Crystal record: Sn6SiGe7 (R3m)

The starting structure is that of Ge (Fd-3m), with 3/7 of the Ge replaced by Sn and 1/14 of the Ge replaced by Si in one ordered arrangement.

The geometry is from r2SCAN (500 eV cutoff) under symmetry constraints. Values from PBEsol and the machine-learned potential SevenNet-l3i5+D3(BJ) follow a separate relaxation.

Computing times, on virtual CPUs of a shared Intel Xeon server
Method | k-points | One run
r2SCAN | 8×8×8 | 3.1 min on 8 CPUs
PBEsol | 8×8×8 | 2.7 min on 4 CPUs
r2SCAN+rVV10 | 8×8×8 | 85 s on 6 CPUs
PBE0+SOC | 3×3×3 | 5.4 min on 16 CPUs
HSE06 | 3×3×3 | 3.1 min on 2 CPUs
SevenNet-l3i5+D3(BJ) | n/a | 1.1 s on 1 CPU
One run is the wall time to compute the 14-atom cell from scratch, at fixed geometry with those k-points, plus any analysis of its bands, orbitals and charges, which differs between methods. Semilocal runs correct the energies, forces and stresses of PBE0+SOC and HSE06 for a coarse k-mesh, and a single run's time leaves them out.

The hardness isn't simulated, but is estimated as 0.151 times the shear modulus, by Teter's empirical rule. In tests on known covalent crystals, that was typically within 20% of the measured hardness, and at times 50% off. It leaves out the hardening of real samples by alloying, dopants and other defects. The density of states is a broadened average over interpolated bands, and can be 20% or more from the value at the Fermi level itself.

The crystal is trigonal (R3m). Its primitive cell in POSCAR format:
Sn6SiGe7
1.0
-2.1377 3.7026 0
2.1377 3.7026 0
-2.1377 -1.2342 -24.5613
Si Ge Sn
1 7 6
Direct
0.0384 0.9233 0.8849
0.3239 0.3521 0.0282
0.2906 0.4188 0.1282
0.8938 0.2123 0.3185
0.4581 0.0838 0.6257
0.4246 0.1507 0.7261
0.748 0.5039 0.7559
0.7144 0.5711 0.8567
0.0029 0.9941 0.9912
0.6116 0.7769 0.1653
0.573 0.854 0.2811
0.8581 0.2838 0.4258
0.1754 0.6492 0.4738
0.1371 0.7258 0.5887

At 0 K, PBEsol finds no imaginary vibration at the zone centre. In r2SCAN it is unstable against its elements.

Property | Method and value
Formation energy (eV/atom) | r2SCAN gives 0.086, PBEsol gives 0.077, SevenNet-l3i5+D3(BJ) gives 0.048
Bulk modulus (GPa) | PBEsol gives 54, SevenNet-l3i5+D3(BJ) gives 56
Vickers hardness estimate (GPa) | PBEsol gives 4.6, SevenNet-l3i5+D3(BJ) gives 2.4
Density of states within 0.4 eV of E_F (states/eV per atom) | PBEsol gives 0.12